SnGeSiC7 (Cm)

SnGeSiC7 was derived from SnGeSi8 (Cm; itself made from Si by substitution) by replacing 87.5% of the Si by C in an ordered pattern.

VASP relaxed the cell in r2SCAN, with PBE PAW potentials (C, Si, Ge_d, Sn_d), a 520 eV cutoff, Gaussian smearing of 0.1 eV. That geometry also served for G0W0@r2SCAN (VASP). A copy was also relaxed with PBEsol (VASP).

Computing times, on virtual CPUs of a shared AMD EPYC server
Method | k-points | One run
r2SCAN (VASP) | 8×6×8 | not given
r2SCAN (GPAW) | 8×6×8 | 13 min on 6 CPUs
PBEsol (VASP) | 8×6×8 | not given
rMS-RPBEl (VASP) | 8×6×8 | not given
HSE06 (VASP) | 5×3×5 | not given
G0W0@r2SCAN (VASP) | 4×3×4 | not given
evGW0@r2SCAN (VASP) | 4×3×4 | not given
One run is the wall time to compute the 10-atom cell from scratch, at fixed geometry with those k-points, plus any analysis of its bands, orbitals and charges, which differs between methods.

The G0W0@r2SCAN gap is rough, as its basis and k-mesh aren't fully converged. The formation energy's elemental references include diamond-cubic C.

The crystal is monoclinic, Cm (No. 8), with a = 15.668 Å, b = 2.970 Å, c = 4.295 Å, β = 105.4°. Its sites are C 2a (0.7186, 0, 0.505), 2a (0.8059, 0, 0.398), 2a (0.1062, 0, 0.743), 2a (0.2002, 0, 0.692), 2a (0.4784, 0, 0.196), 2a (0.8950, 0, 0.676), 2a (0.3998, 0, 0.895); Si 2a (0.9914, 0, 0.464); Ge 2a (0.3003, 0, 0.094); Sn 2a (0.6042, 0, 0.087).

Property | Method and value
Band gap (eV) | r2SCAN gives 0.39, G0W0@r2SCAN gives 0.84, PBEsol gives 0.00
Formation energy (eV/atom) | r2SCAN gives 0.706, PBEsol gives 0.701
Volume per atom (Å³) | r2SCAN gives 9.63, PBEsol gives 9.53
Harmonic-mean electron mass (m_e) | r2SCAN gives 0.637

In r2SCAN the gap is indirect; the valence edge is mainly C p. The self-consistent evGW0@r2SCAN in the program VASP gives a band gap of 0.79 eV.

At 0 K, the machine-learned potential PET-MAD-S 1.6 finds no imaginary vibration in a supercell of 80 atoms. In r2SCAN it is unstable against its elements.